Computed properties of In5Ga2SbN8 (P3m1)

In5Ga2SbN8 was derived from In5Ga2AlN8 (P3m1; itself made from InN by substitution) by replacing Al by Sb.

Method
r2SCAN: meta-GGA DFT (VASP), gave the structure
PBEsol: plane-wave DFT (VASP), relaxed for itself
MACE-MPA-0: machine-learned potential, relaxed for itself

Computing times, on virtual CPUs of a shared AMD EPYC server
Method | k-points | One run
r2SCAN (VASP) | 11×11×2 | 4.9 min on 4 CPUs
PBEsol (VASP) | 11×11×2 | 3.8 min on 2 CPUs
TPSS (VASP) | 11×11×2 | 37 min on 2 CPUs
HSE06 (VASP) | 10×10×2 | 1.8 h on 16 CPUs
MACE-MPA-0 | n/a | under 1 s on 1 CPU
One run is the wall time to compute the 16-atom cell from scratch, at fixed geometry with those k-points, plus any analysis of its bands, orbitals and charges, which differs between methods. HSE06 (VASP) takes its exact exchange from every second k-point along each axis.

A machine-learned potential finds that this structure, once disturbed, distorts and gains at least 15 meV per atom. The density of states is a broadened average over interpolated bands, and can be 20% or more from the value at the Fermi level itself.

Structure
The crystal is trigonal (P3m1). Its primitive cell in extended XYZ format, in Å:
16
Lattice="2.9971 1.7304 0 -2.9971 1.7304 0 0 0 23.0404" pbc="T T T"
N 0.999 1.73 5.364
N -0.999 1.73 2.42
N 0.999 1.73 10.773
N -0.999 1.73 7.846
N 0.999 1.73 16.181
N -0.999 1.73 13.254
N 0.999 1.73 22.549
N -0.999 1.73 19.633
Sb -0.999 1.73 17.213
Ga -0.999 1.73 5.904
Ga -0.999 1.73 11.31
In 0.999 1.73 3.168
In -0.999 1.73 0.248
In 0.999 1.73 8.573
In 0.999 1.73 13.98
In 0.999 1.73 20.379

Properties
Property | r2SCAN | PBEsol | MACE-MPA-0
Formation energy (eV/atom) | −0.047 | 0.003 | 0.038
Volume per atom (Å³) | 14.94 | 14.79 | 15.51
Bulk modulus (GPa) | n/a | n/a | 115
Density of states within 0.4 eV of E_F (states/eV per atom) | 0.11 | 0.13 | n/a

It has no band gap in r2SCAN. It has none in HSE06 either. The tight-binding model GFN1-xTB has no result, as it failed a test of convergence.

Stability
At 0 K, MACE-MPA-0 finds it unstable, with imaginary vibration in a supercell of 64 atoms (down to 58i cm⁻¹).